Relaxed structures from a DFT study of interstitial As in HfS2 (P-3m1)

They can include metastable forms and reference structures, such as a clean host or a free molecule. Learned potentials proposed many of the starting structures, and made any amorphous part.

A periodic cell (AsHf18S36, charge -1), relaxed in r2SCAN+rVV10:
55
Lattice="10.8913 0 0 5.4457 9.4321 0 0 0 11.7602" pbc="T T T"
Hf 3.566 0.108 0.146
Hf 1.884 3.116 0.051
S 7.3 2.148 1.22
S 5.514 5.227 1.213
S 9.062 5.221 1.289
S 14.507 8.368 1.319
S 10.609 2.008 1.378
S 4.162 2.321 1.383
S 12.743 5.255 1.401
S 7.081 8.168 1.364
S 10.916 8.399 1.417
As 2.211 1.501 2.047
S 7.226 4.168 4.448
S 12.679 7.316 4.445
S 5.369 1.004 4.503
S 9.072 1.005 4.493
S 3.556 4.141 4.502
S 10.901 4.141 4.492
S 5.409 7.35 4.488
S 9.041 7.363 4.49
S 1.775 1.019 4.738
Hf 5.41 3.123 5.896
Hf 9.043 3.125 5.888
Hf 7.23 6.266 5.884
Hf 10.865 6.269 5.869
Hf 14.49 6.261 5.882
Hf 12.668 9.413 5.887
Hf 16.278 9.394 6.023
Hf 12.665 3.13 6.058
Hf 9.049 9.398 6.055
S 7.227 2.07 7.315
S 5.411 5.22 7.313
S 9.053 5.224 7.303
S 3.651 2.102 7.412
S 10.794 2.098 7.406
S 12.669 5.272 7.362
S 7.219 8.29 7.405
S 10.903 8.328 7.365
S 14.443 8.334 7.363
S 7.353 4.221 10.061
S 5.404 0.977 10.223
S 9.08 1.009 10.17
S 3.578 4.207 10.195
S 5.424 7.347 10.168
S 1.864 1.069 10.288
S 10.999 4.21 10.282
S 12.701 7.332 10.252
S 9.145 7.446 10.304
Hf 5.552 3.203 11.387
Hf 9.129 3.152 11.549
Hf 7.307 6.321 11.542
Hf 16.314 9.413 11.63
Hf 7.234 0.021 11.663
Hf 3.647 6.268 11.665
Hf 10.898 6.303 11.709

A periodic cell (AsHf18S36, charge +1), relaxed in r2SCAN+rVV10:
55
Lattice="10.8913 0 0 5.4457 9.4321 0 0 0 11.7602" pbc="T T T"
Hf 5.47 3.143 0.042
Hf 5.484 9.425 0.185
S 3.652 2.086 1.415
S 7.29 2.091 1.426
S 9.095 5.229 1.409
S 12.722 5.236 1.408
S 5.473 5.253 1.427
S 10.914 8.38 1.398
S 10.918 2.236 1.5
S 7.462 8.304 1.468
S 14.38 8.312 1.501
As 10.895 0.008 2.952
S 1.961 1.125 4.37
S 8.877 1.127 4.402
S 10.869 4.181 4.446
S 5.419 7.204 4.375
S 9.05 7.345 4.45
S 12.693 7.349 4.449
S 5.43 1.057 4.476
S 3.618 4.204 4.464
S 7.246 4.206 4.463
Hf 10.854 0.009 5.704
Hf 10.879 6.297 5.826
Hf 5.428 3.148 5.889
Hf 9.046 3.172 5.917
Hf 12.695 3.172 5.903
Hf 7.273 6.278 5.918
Hf 14.471 6.283 5.917
Hf 9.088 9.427 5.926
Hf 12.666 9.422 5.939
S 10.874 2.041 7.243
S 7.174 8.427 7.244
S 3.602 2.096 7.334
S 7.242 2.095 7.346
S 12.669 5.249 7.319
S 5.419 5.269 7.326
S 9.074 5.256 7.328
S 10.865 8.356 7.334
S 14.568 8.423 7.269
S 5.477 1.08 10.298
S 3.672 4.187 10.314
S 7.271 4.18 10.296
S 10.915 4.167 10.308
S 9.096 7.334 10.282
S 12.74 7.342 10.3
S 1.77 1.012 10.372
S 9.17 1.008 10.393
S 5.469 7.398 10.394
Hf 3.677 0.007 11.691
Hf 7.255 0.012 11.709
Hf 1.867 3.156 11.716
Hf 9.063 3.156 11.715
Hf 3.648 6.266 11.731
Hf 7.294 6.26 11.714
Hf 10.911 6.29 11.742

A periodic cell (AsHf18S36, charge +3), relaxed in r2SCAN+rVV10:
55
Lattice="10.8913 0 0 5.4457 9.4321 0 0 0 11.7602" pbc="T T T"
Hf 5.473 3.128 0.028
Hf 1.839 3.174 0.087
Hf 9.105 3.185 0.087
Hf 3.611 6.239 0.085
Hf 7.334 6.246 0.072
Hf 9.141 9.395 0.076
Hf 12.682 9.388 0.096
Hf 5.465 9.407 0.432
S 3.648 2.068 1.461
S 7.297 2.073 1.46
S 5.473 5.237 1.461
S 9.129 5.247 1.494
S 12.699 5.245 1.492
S 10.909 8.328 1.494
S 10.918 2.159 1.576
S 7.353 8.33 1.575
S 14.476 8.327 1.578
S 1.859 1.109 4.412
S 8.982 1.103 4.407
S 5.418 7.274 4.406
S 5.423 1.109 4.494
S 3.635 4.193 4.501
S 7.204 4.189 4.497
S 10.865 4.19 4.526
S 9.039 7.356 4.524
S 12.688 7.362 4.531
Hf 10.868 0.021 5.55
Hf 3.653 0.037 5.895
Hf 7.194 0.042 5.904
Hf 8.999 3.184 5.907
Hf 12.725 3.197 5.909
Hf 7.227 6.256 5.907
Hf 14.504 6.263 5.907
Hf 5.416 3.159 6.024
Hf 10.859 6.3 5.958
S 10.864 2.016 7.299
S 7.168 8.441 7.288
S 14.568 8.451 7.306
S 3.576 2.094 7.386
S 7.258 2.1 7.39
S 9.025 5.244 7.366
S 5.418 5.288 7.392
S 12.7 5.255 7.367
S 10.87 8.417 7.364
As 10.874 0.015 8.873
S 1.762 0.992 10.447
S 5.472 1.012 10.382
S 9.164 0.998 10.45
S 10.919 4.144 10.361
S 3.64 4.184 10.382
S 7.302 4.185 10.378
S 9.079 7.334 10.356
S 12.756 7.335 10.364
S 5.468 7.416 10.453
Hf 10.918 6.274 11.728

A periodic cell (AsHf18S36, atomic moments summing to 0.7 μB), relaxed in r2SCAN+rVV10:
55
Lattice="10.8913 0 0 5.4457 9.4321 0 0 0 11.7602" pbc="T T T"
Hf 1.861 3.19 0.063
Hf 3.577 0.074 0.215
S 7.29 2.147 1.228
S 5.508 5.211 1.219
S 9.06 5.213 1.298
S 14.5 8.365 1.337
S 10.615 1.998 1.381
S 4.153 2.293 1.405
S 12.738 5.279 1.423
S 7.082 8.164 1.375
S 10.932 8.385 1.446
As 2.183 1.585 2.15
S 7.228 4.164 4.443
S 12.682 7.315 4.429
S 5.383 1.012 4.486
S 9.071 1.011 4.47
S 3.567 4.138 4.485
S 10.902 4.139 4.473
S 5.413 7.343 4.467
S 9.044 7.354 4.47
S 1.79 1.027 4.655
Hf 10.865 6.263 5.846
Hf 5.419 3.126 5.899
Hf 9.047 3.128 5.878
Hf 7.234 6.263 5.876
Hf 14.494 6.256 5.856
Hf 12.675 9.412 5.865
Hf 12.673 3.157 6.04
Hf 9.081 9.386 6.021
Hf 16.259 9.381 5.987
S 7.235 2.065 7.306
S 5.411 5.224 7.305
S 9.057 5.225 7.297
S 12.674 5.274 7.346
S 10.906 8.328 7.344
S 14.457 8.334 7.339
S 3.634 2.085 7.389
S 10.825 2.082 7.375
S 7.224 8.324 7.367
S 7.351 4.212 10.066
S 9.074 1.008 10.174
S 3.564 4.195 10.218
S 5.425 7.334 10.173
S 5.379 0.963 10.254
S 10.997 4.207 10.291
S 12.696 7.329 10.256
S 9.137 7.457 10.326
S 1.873 1.073 10.395
Hf 5.563 3.201 11.387
Hf 9.114 3.151 11.56
Hf 7.308 6.311 11.564
Hf 16.281 9.389 11.63
Hf 7.23 0.018 11.662
Hf 3.65 6.281 11.673
Hf 10.89 6.315 11.719

A periodic cell (AsHf18S36, charge +2, atomic moments summing to 0.6 μB), relaxed in r2SCAN+rVV10:
55
Lattice="10.8913 0 0 5.4457 9.4321 0 0 0 11.7602" pbc="T T T"
Hf 5.459 3.137 0.053
Hf 9.075 3.162 0.1
Hf 12.705 3.18 0.08
Hf 7.321 6.253 0.088
Hf 14.478 6.257 0.069
Hf 9.127 9.405 0.096
Hf 12.68 9.421 0.104
Hf 16.329 9.422 0.426
S 3.62 2.081 1.471
S 7.244 2.098 1.507
S 5.444 5.255 1.463
S 9.101 5.254 1.51
S 12.685 5.252 1.501
S 10.888 8.347 1.511
S 10.899 2.172 1.589
S 7.328 8.342 1.579
S 14.452 8.333 1.586
S 1.882 1.101 4.401
S 9.006 1.091 4.409
S 5.435 7.261 4.4
S 5.446 1.089 4.476
S 3.649 4.182 4.488
S 7.232 4.179 4.476
S 10.892 4.178 4.527
S 9.092 7.335 4.481
S 12.715 7.351 4.516
Hf 0.007 0.012 5.562
Hf 3.653 0.012 5.883
Hf 7.205 0.029 5.888
Hf 1.859 3.176 5.921
Hf 9.011 3.182 5.896
Hf 3.629 6.253 5.91
Hf 7.261 6.272 5.889
Hf 10.877 6.297 5.936
Hf 5.435 3.152 5.992
S 7.201 8.419 7.249
S 10.88 2.006 7.292
S 14.589 8.442 7.296
S 3.608 2.084 7.375
S 7.271 2.091 7.377
S 9.055 5.241 7.357
S 12.712 5.243 7.362
S 5.443 5.277 7.371
S 10.883 8.409 7.354
As 10.882 0.007 8.871
S 5.451 1.025 10.393
S 3.622 4.189 10.389
S 7.281 4.192 10.39
S 10.891 4.158 10.378
S 9.063 7.342 10.37
S 12.729 7.35 10.374
S 1.743 0.994 10.453
S 9.133 1.014 10.497
S 5.452 7.428 10.457
Hf 10.9 6.283 11.757

A periodic cell (AsHf18S36, charge +3), relaxed in r2SCAN+rVV10:
55
Lattice="10.8913 0 0 5.4457 9.4321 0 0 0 11.7602" pbc="T T T"
Hf 10.854 6.269 0.23
S 3.623 2.095 1.333
S 7.201 2.098 1.334
S 10.858 2.112 1.309
S 5.415 5.192 1.335
S 7.252 8.354 1.311
S 14.467 8.358 1.315
S 8.987 5.19 1.405
S 12.73 5.193 1.407
S 10.86 8.433 1.408
S 1.78 1.031 4.426
S 5.421 1 4.436
S 9.071 1.019 4.419
S 3.58 4.194 4.432
S 7.24 4.18 4.428
S 10.851 4.204 4.389
S 9.066 7.298 4.394
S 12.649 7.3 4.417
S 5.415 7.361 4.412
As 10.847 6.259 5.463
Hf 1.8 3.097 5.849
Hf 5.411 3.125 5.843
Hf 9.02 3.082 5.848
Hf 3.658 6.289 5.845
Hf 7.175 6.28 5.839
Hf 3.578 0.013 5.853
Hf 7.269 0.019 5.851
Hf 16.311 9.424 5.928
S 3.591 2.078 7.284
S 7.226 2.087 7.292
S 10.86 2.115 7.301
S 5.42 5.217 7.288
S 7.254 8.352 7.299
S 14.487 8.364 7.306
S 8.945 5.175 7.352
S 12.786 5.188 7.368
S 10.876 8.496 7.392
Hf 10.861 6.277 8.485
S 1.794 1.038 10.231
S 5.416 1.007 10.21
S 9.033 1.038 10.232
S 3.58 4.193 10.21
S 7.247 4.189 10.207
S 10.861 4.287 10.243
S 5.412 7.311 10.234
S 9.138 7.271 10.245
S 12.584 7.27 10.247
Hf 5.414 3.127 11.582
Hf 3.603 0.033 11.68
Hf 7.227 0.029 11.684
Hf 1.829 3.107 11.678
Hf 8.996 3.102 11.682
Hf 7.182 6.247 11.685
Hf 3.637 6.251 11.687
Hf 16.305 9.419 11.657

A periodic cell (AsHf18S36, charge +2, atomic moments summing to 0.6 μB), relaxed in r2SCAN+rVV10:
55
Lattice="10.8913 0 0 5.4457 9.4321 0 0 0 11.7602" pbc="T T T"
Hf 9.143 9.39 0.045
S 5.48 5.242 1.305
S 7.317 2.041 1.405
S 3.708 2.086 1.426
S 10.972 2.051 1.415
S 9.152 5.214 1.402
S 12.822 5.258 1.351
S 7.314 8.325 1.428
S 10.986 8.328 1.414
S 14.574 8.274 1.355
As 14.482 6.378 2.912
S 5.433 1.087 4.448
S 9.041 1.054 4.439
S 7.214 4.237 4.426
S 10.881 4.246 4.434
S 9.045 7.357 4.444
S 1.772 1.081 4.454
S 3.598 4.311 4.536
S 5.338 7.334 4.51
S 12.741 7.342 4.553
Hf 9.047 3.181 5.814
Hf 3.613 0.033 5.875
Hf 7.223 0.061 5.919
Hf 10.851 0.079 5.909
Hf 5.458 3.154 5.9
Hf 12.635 3.151 5.893
Hf 7.269 6.304 5.904
Hf 10.826 6.321 5.91
Hf 14.48 6.311 6.246
S 3.596 2.141 7.292
S 7.252 2.149 7.323
S 10.832 2.149 7.322
S 9.04 5.249 7.319
S 7.218 8.408 7.287
S 10.844 8.422 7.325
S 5.487 5.237 7.398
S 12.598 5.233 7.403
S 14.493 8.495 7.409
S 3.696 4.077 10.224
S 5.579 7.335 10.223
S 12.721 7.33 10.219
S 1.911 0.996 10.305
S 5.485 1.005 10.287
S 9.158 0.981 10.336
S 7.357 4.146 10.287
S 10.977 4.148 10.326
S 9.147 7.337 10.283
Hf 3.711 6.244 11.406
Hf 1.889 3.064 11.737
Hf 5.528 3.103 11.717
Hf 9.133 3.105 11.748
Hf 7.36 6.248 11.701
Hf 10.909 6.269 11.676
Hf 5.572 9.419 11.726
Hf 12.705 9.43 11.68

A periodic cell (AsHf18S36, charge +1), relaxed in r2SCAN+rVV10:
55
Lattice="10.8913 0 0 5.4457 9.4321 0 0 0 11.7602" pbc="T T T"
Hf 3.476 0.059 0.027
Hf 5.351 3.207 0.041
Hf 8.989 3.166 0.02
Hf 7.137 6.308 0.043
Hf 10.795 0.036 0.106
Hf 12.587 3.177 0.081
Hf 10.866 6.297 0.118
Hf 12.68 9.42 0.138
S 3.546 2.13 1.46
S 7.154 2.124 1.459
S 10.768 2.144 1.525
S 5.337 5.272 1.457
S 8.969 5.286 1.454
S 12.653 5.279 1.496
S 14.439 8.346 1.501
S 7.182 8.403 1.491
S 10.757 8.431 1.46
S 1.898 1.005 4.371
S 5.586 1.019 4.358
S 9.209 1.011 4.402
S 3.746 4.101 4.431
S 7.378 4.121 4.43
S 10.994 4.096 4.405
S 9.172 7.221 4.359
S 12.857 7.246 4.372
S 5.57 7.27 4.427
Hf 9.195 9.359 5.623
Hf 1.892 3.098 5.843
Hf 3.745 6.219 5.841
Hf 11.024 6.204 5.799
Hf 5.529 9.368 5.827
Hf 12.839 9.354 5.786
Hf 5.578 3.098 5.854
Hf 9.18 3.077 5.899
Hf 7.374 6.199 5.857
S 11.037 8.299 7.142
S 7.405 8.347 7.25
S 3.738 1.98 7.262
S 7.363 2.003 7.281
S 11.008 2.021 7.293
S 5.559 5.174 7.295
S 9.2 5.192 7.286
S 12.81 5.175 7.277
S 14.627 8.321 7.27
As 9.28 9.385 9.084
S 5.499 1.066 10.332
S 3.541 4.186 10.341
S 9.025 7.296 10.338
S 5.367 7.383 10.35
S 8.974 1.06 10.398
S 1.552 1.15 10.402
S 7.167 4.226 10.358
S 10.811 4.242 10.383
S 12.605 7.374 10.369
Hf 14.445 6.306 11.718

A periodic cell (AsHf18S36, charge +1), relaxed in r2SCAN+rVV10:
55
Lattice="10.8913 0 0 5.4457 9.4321 0 0 0 11.7602" pbc="T T T"
Hf 12.573 3.111 0.035
Hf 12.518 9.374 0.143
S 3.502 2.04 1.404
S 10.748 2.058 1.385
S 5.312 5.2 1.404
S 8.931 5.188 1.363
S 12.556 5.227 1.41
S 10.534 8.235 1.401
S 7.11 8.356 1.36
S 7.184 2.176 1.478
S 14.546 8.34 1.495
As 12.759 9.427 2.88
S 5.46 1.183 4.372
S 9.442 1.28 4.445
S 7.423 4.286 4.441
S 12.807 7.312 4.367
S 5.594 7.462 4.446
S 1.98 1.158 4.487
S 3.788 4.305 4.45
S 11.046 4.316 4.487
S 9.232 7.45 4.464
Hf 7.457 0.132 5.669
Hf 7.409 6.391 5.818
Hf 0.176 0.12 5.942
Hf 1.972 3.257 5.889
Hf 5.61 3.275 5.884
Hf 9.248 3.271 5.939
Hf 3.82 6.388 5.891
Hf 3.759 0.086 5.954
Hf 10.995 6.39 5.957
S 7.401 2.139 7.242
S 14.61 8.518 7.244
S 3.812 2.208 7.322
S 5.602 5.35 7.308
S 9.194 5.368 7.342
S 12.874 5.383 7.318
S 7.414 8.455 7.335
S 11.135 8.545 7.256
S 11.062 2.218 7.371
S 8.918 7.29 10.231
S 8.855 0.961 10.34
S 1.681 1.059 10.268
S 7.108 4.13 10.293
S 10.793 4.143 10.271
S 3.493 4.156 10.312
S 5.271 7.308 10.296
S 5.365 0.994 10.353
S 12.583 7.356 10.369
Hf 10.793 0.003 11.644
Hf 8.983 3.114 11.647
Hf 5.284 3.114 11.732
Hf 10.72 6.237 11.676
Hf 14.376 6.217 11.729
Hf 7.123 6.261 11.72
Hf 8.918 9.387 11.663

A periodic cell (AsHf18S36, atomic moments summing to 0.6 μB), relaxed in r2SCAN+rVV10:
55
Lattice="10.8913 0 0 5.4457 9.4321 0 0 0 11.7602" pbc="T T T"
Hf 7.207 6.262 0.007
Hf 12.634 3.085 0.114
S 7.2 2.067 1.35
S 3.759 2.021 1.409
S 10.616 1.957 1.386
S 5.395 5.203 1.383
S 9.021 5.193 1.392
S 10.835 8.348 1.388
S 14.467 8.343 1.363
S 7.199 8.371 1.39
S 12.689 5.348 1.476
As 12.725 3.242 2.799
S 1.841 0.971 4.374
S 10.754 4.314 4.422
S 5.497 1.109 4.463
S 9.117 1.103 4.46
S 7.31 4.244 4.493
S 3.894 4.357 4.459
S 5.496 7.397 4.479
S 9.121 7.396 4.455
S 12.759 7.373 4.461
Hf 1.873 3.219 5.62
Hf 7.311 0.044 5.847
Hf 3.7 0.043 5.9
Hf 10.904 0.052 5.923
Hf 3.698 6.35 5.934
Hf 7.315 6.338 5.903
Hf 10.926 6.348 5.901
Hf 5.512 3.2 5.964
Hf 9.11 3.19 5.953
S 3.593 2.181 7.234
S 11.028 2.193 7.245
S 12.746 5.218 7.235
S 10.934 8.444 7.326
S 7.307 8.464 7.327
S 14.559 8.451 7.342
S 7.307 2.117 7.35
S 5.512 5.308 7.382
S 9.118 5.301 7.366
S 5.395 0.996 10.235
S 9.009 1.003 10.218
S 1.767 1.069 10.335
S 3.502 4.127 10.323
S 10.904 4.142 10.344
S 7.212 4.196 10.257
S 5.414 7.296 10.268
S 9.023 7.306 10.287
S 12.646 7.264 10.293
Hf 5.409 3.115 11.637
Hf 9.001 3.102 11.645
Hf 3.634 6.266 11.667
Hf 10.784 6.273 11.703
Hf 9.025 9.408 11.718
Hf 12.648 9.408 11.702
Hf 16.26 9.403 11.686

A periodic cell (AsHf18S36, charge -1), relaxed in r2SCAN+rVV10:
55
Lattice="10.8913 0 0 5.4457 9.4321 0 0 0 11.7602" pbc="T T T"
Hf 9.171 2.93 0.217
S 3.69 2.094 1.257
S 5.457 5.189 1.314
S 12.801 5.191 1.252
S 7.048 2.01 1.417
S 11.356 2.394 1.423
S 9.135 5.193 1.445
S 14.325 8.102 1.401
S 7.338 8.336 1.397
S 10.902 8.316 1.352
As 9.804 0.872 2.069
S 1.709 1.065 4.517
S 5.404 1.069 4.507
S 3.561 4.232 4.464
S 7.228 4.212 4.503
S 10.789 4.211 4.52
S 5.374 7.428 4.5
S 9.017 7.375 4.465
S 12.636 7.413 4.512
S 8.984 1.101 4.733
Hf 3.562 0.04 5.903
Hf 5.38 3.186 5.905
Hf 12.64 3.182 5.912
Hf 7.196 6.332 5.887
Hf 10.826 6.325 5.909
Hf 14.46 6.326 5.898
Hf 7.17 0.034 6.039
Hf 10.828 0.032 6.063
Hf 8.995 3.196 6.053
S 3.565 2.13 7.33
S 5.385 5.285 7.322
S 12.644 5.279 7.332
S 7.127 2.167 7.423
S 10.87 2.163 7.42
S 8.998 5.332 7.378
S 7.233 8.395 7.375
S 10.779 8.402 7.382
S 14.446 8.366 7.415
S 3.738 4.186 10.099
S 1.863 0.954 10.197
S 5.492 0.973 10.211
S 12.706 7.307 10.203
S 9.145 1.027 10.313
S 7.435 4.112 10.343
S 10.837 4.12 10.268
S 5.55 7.329 10.277
S 9.116 7.274 10.269
Hf 1.94 3.142 11.441
Hf 5.532 3.116 11.587
Hf 3.682 6.252 11.571
Hf 7.326 6.214 11.722
Hf 10.921 6.188 11.689
Hf 5.538 9.413 11.747
Hf 9.126 9.4 11.688
Hf 12.727 9.366 11.68

A periodic cell (AsHf18S36, charge -1), relaxed in r2SCAN+rVV10:
55
Lattice="10.8913 0 0 5.4457 9.4321 0 0 0 11.7602" pbc="T T T"
Hf 10.819 6.412 0.175
S 7.342 2.081 1.217
S 14.58 8.434 1.223
S 10.895 2.076 1.286
S 5.441 5.225 1.332
S 3.68 2.124 1.38
S 8.948 5.019 1.377
S 12.744 5.251 1.416
S 6.979 8.308 1.396
S 11.454 8.566 1.388
As 9.383 7.95 2.04
S 8.986 0.972 4.433
S 3.551 4.123 4.434
S 1.771 0.947 4.474
S 5.317 0.949 4.491
S 7.17 4.154 4.47
S 10.803 4.165 4.471
S 5.384 7.243 4.479
S 12.581 7.241 4.496
S 8.982 7.247 4.715
Hf 5.362 3.069 5.869
Hf 8.991 3.073 5.865
Hf 12.624 3.075 5.853
Hf 14.432 6.217 5.881
Hf 12.617 9.364 5.886
Hf 16.25 9.364 5.87
Hf 7.148 6.197 6.007
Hf 10.808 6.2 6.035
Hf 8.98 9.365 6.042
S 7.176 2.029 7.3
S 10.814 2.029 7.284
S 3.54 2.077 7.345
S 14.436 8.311 7.303
S 5.317 5.139 7.354
S 8.98 5.094 7.388
S 12.663 5.133 7.351
S 7.111 8.332 7.388
S 10.854 8.336 7.397
S 9.184 1.073 10.061
S 5.43 1.077 10.176
S 3.643 4.193 10.247
S 7.262 4.221 10.188
S 5.474 7.291 10.187
S 12.669 7.264 10.232
S 1.92 1.076 10.259
S 10.966 4.316 10.308
S 9.135 7.35 10.287
Hf 7.375 0.055 11.396
Hf 0.059 0.012 11.546
Hf 9.14 3.17 11.542
Hf 3.713 0.018 11.745
Hf 5.486 3.143 11.665
Hf 1.834 3.177 11.705
Hf 7.277 6.286 11.678
Hf 14.514 6.314 11.658

A periodic cell (AsHf36S72, atomic moments summing to 0.6 μB), relaxed in r2SCAN+rVV10:
109
Lattice="10.8913 -6.2881 -5.8801 0 12.5762 -5.8801 10.8913 6.2881 5.8801" pbc="T T T"
Hf 10.876 6.316 -11.731
S 10.868 10.431 -7.352
S 10.878 -2.099 -7.313
S 9.059 1.043 -7.317
S 12.688 1.045 -7.322
S 7.244 4.185 -7.315
S 10.874 4.184 -7.319
S 14.506 4.186 -7.316
S 5.449 7.347 -7.289
S 9.062 7.318 -7.316
S 12.689 7.319 -7.324
S 16.318 7.327 -7.314
S 7.246 10.463 -7.298
S 14.507 10.454 -7.334
S 18.127 10.47 -7.305
S 3.838 10.6 -7.291
Hf 12.694 -3.132 -5.881
Hf 7.254 -0.002 -5.869
Hf 10.877 -0.001 -5.885
Hf 14.501 -0.001 -5.889
Hf 9.062 3.139 -5.883
Hf 12.69 3.138 -5.885
Hf 16.318 3.134 -5.882
Hf 3.65 6.279 -5.874
Hf 7.26 6.279 -5.883
Hf 10.877 6.274 -5.881
Hf 14.501 6.279 -5.88
Hf 18.126 6.278 -5.89
Hf 9.061 9.424 -5.888
Hf 12.685 9.409 -5.886
Hf 16.32 9.422 -5.88
Hf 14.501 12.528 -5.923
Hf 7.242 12.566 -5.884
Hf 18.135 12.568 -5.882
Hf 5.462 9.429 -5.798
Hf 19.934 9.415 -5.837
Hf 3.636 12.596 -5.798
S 9.061 -1.051 -4.45
S 7.241 2.091 -4.452
S 14.501 2.088 -4.45
S 3.539 8.41 -4.525
S 10.882 8.372 -4.453
S 1.79 11.45 -4.517
S 9.066 11.508 -4.467
S 12.674 11.52 -4.489
S 16.316 11.512 -4.456
S 10.872 -4.181 -4.437
S 12.691 -1.041 -4.444
S 10.876 2.091 -4.45
S 5.433 5.229 -4.441
S 9.067 5.225 -4.441
S 12.69 5.227 -4.446
S 16.316 5.228 -4.448
S 7.279 8.359 -4.418
S 14.496 8.375 -4.45
S 18.124 8.369 -4.435
S 5.471 11.543 -4.383
S 19.949 11.527 -4.43
S 9.02 1.019 -1.508
S 16.319 1.038 -1.456
S 7.208 4.203 -1.467
S 18.15 4.199 -1.453
S 12.688 13.496 -1.504
S 10.713 16.853 -1.484
S 1.817 1.048 -1.396
S 5.418 1.052 -1.419
S 12.694 1.09 -1.404
S 19.949 1.051 -1.43
S 3.607 4.19 -1.437
S 10.927 4.164 -1.389
S 14.435 4.153 -1.379
S 5.424 7.334 -1.446
S 9.05 7.335 -1.443
S 12.683 7.308 -1.418
S 16.337 7.334 -1.447
S 7.245 10.472 -1.43
S 10.868 10.468 -1.431
S 14.506 10.469 -1.438
S 9.047 13.623 -1.427
Hf 12.717 15.747 -0.26
Hf 10.849 -0.036 -0.086
Hf 9.023 3.121 -0.086
Hf 16.343 3.15 -0.059
Hf 5.428 3.14 -0.005
Hf 19.947 3.14 -0.004
Hf 7.222 6.282 0.001
Hf 10.815 6.285 -0.015
Hf 14.549 6.295 -0.041
Hf 9.06 9.428 0.005
Hf 12.69 9.426 0.001
Hf 16.317 9.433 -0.003
Hf 10.854 12.569 0.018
Hf 12.656 3.1 0.152
S 10.961 14.714 1.343
S 10.667 1.965 1.396
S 7.239 2.099 1.411
S 18.137 2.095 1.419
S 5.423 5.242 1.43
S 9.04 5.209 1.407
S 16.326 5.223 1.421
S 7.24 8.373 1.431
S 10.866 8.377 1.433
S 14.514 8.379 1.425
S 9.055 11.524 1.438
S 12.693 11.532 1.425
S 14.665 2.001 1.462
S 3.619 2.127 1.463
S 12.706 5.383 1.508
As 12.749 3.25 2.823

A periodic cell (AsHf36S72, charge +2, atomic moments summing to 0.6 μB), relaxed in r2SCAN+rVV10:
109
Lattice="10.8913 -6.2881 -5.8801 0 12.5762 -5.8801 10.8913 6.2881 5.8801" pbc="T T T"
Hf 10.896 6.272 -11.372
S 10.892 -2.11 -7.299
S 9.071 1.05 -7.326
S 12.713 1.05 -7.325
S 7.258 4.194 -7.314
S 10.889 4.191 -7.311
S 14.523 4.195 -7.314
S 5.447 7.335 -7.325
S 9.074 7.339 -7.312
S 12.707 7.341 -7.314
S 16.337 7.336 -7.326
S 3.611 10.484 -7.29
S 7.263 10.485 -7.322
S 10.892 10.482 -7.311
S 14.522 10.483 -7.324
S 18.171 10.483 -7.294
Hf 7.263 0.017 -5.88
Hf 10.892 0.037 -5.904
Hf 14.519 0.015 -5.88
Hf 5.462 3.161 -5.865
Hf 9.073 3.151 -5.882
Hf 12.706 3.152 -5.883
Hf 16.318 3.163 -5.865
Hf 3.643 6.288 -5.882
Hf 7.267 6.287 -5.88
Hf 10.891 6.289 -5.881
Hf 14.515 6.291 -5.883
Hf 18.139 6.29 -5.881
Hf 5.463 9.415 -5.898
Hf 9.076 9.425 -5.879
Hf 12.709 9.427 -5.88
Hf 16.321 9.415 -5.898
Hf 10.891 12.54 -5.858
Hf 7.264 12.562 -5.881
Hf 14.519 12.56 -5.883
Hf 9.077 -3.075 -5.829
Hf 12.707 -3.078 -5.832
Hf 1.851 9.394 -5.818
Hf 19.931 9.396 -5.822
Hf 3.686 12.54 -5.836
Hf 18.094 12.535 -5.837
S 10.89 2.095 -4.452
S 12.709 5.239 -4.45
S 10.893 8.387 -4.452
S 9.081 -1.019 -4.433
S 12.702 -1.021 -4.433
S 7.26 2.094 -4.439
S 14.519 2.093 -4.44
S 5.445 5.242 -4.437
S 9.075 5.237 -4.449
S 16.335 5.243 -4.438
S 3.658 8.366 -4.424
S 7.259 8.383 -4.449
S 14.524 8.384 -4.449
S 18.126 8.366 -4.425
S 5.466 11.508 -4.429
S 9.07 11.527 -4.437
S 12.712 11.527 -4.436
S 16.314 11.507 -4.429
S 10.891 -4.121 -4.342
S 1.89 11.487 -4.33
S 19.895 11.49 -4.333
S 9.001 7.378 -1.553
S 12.779 7.376 -1.551
S 10.891 4.121 -1.541
S 5.424 7.357 -1.453
S 16.36 7.358 -1.454
S 7.232 10.5 -1.459
S 10.893 10.499 -1.459
S 14.547 10.499 -1.458
S 5.43 1.041 -1.422
S 9.081 1.022 -1.448
S 12.701 1.02 -1.449
S 16.35 1.04 -1.424
S 3.612 4.184 -1.422
S 7.273 4.2 -1.425
S 14.51 4.202 -1.425
S 18.169 4.186 -1.421
S 9.073 13.649 -1.421
S 12.708 13.649 -1.42
S 1.735 1 -1.344
S 20.047 0.999 -1.342
S 10.891 16.837 -1.308
Hf 10.888 6.304 -0.392
Hf 12.706 3.077 -0.052
Hf 9.039 9.471 -0.066
Hf 12.743 9.47 -0.061
Hf 5.446 3.144 0
Hf 9.076 3.077 -0.049
Hf 16.337 3.143 -0.001
Hf 7.205 6.326 -0.047
Hf 14.578 6.328 -0.046
Hf 10.891 12.577 -0.001
S 9.156 5.29 1.342
S 12.626 5.29 1.338
S 10.89 8.316 1.306
S 3.619 2.088 1.424
S 7.28 2.104 1.422
S 10.891 2.11 1.417
S 14.504 2.102 1.42
S 18.165 2.085 1.422
S 5.462 5.249 1.421
S 16.324 5.247 1.421
S 7.279 8.382 1.407
S 14.503 8.382 1.411
S 9.073 11.503 1.417
S 12.709 11.504 1.418
S 10.889 14.655 1.457
As 10.886 6.292 2.938
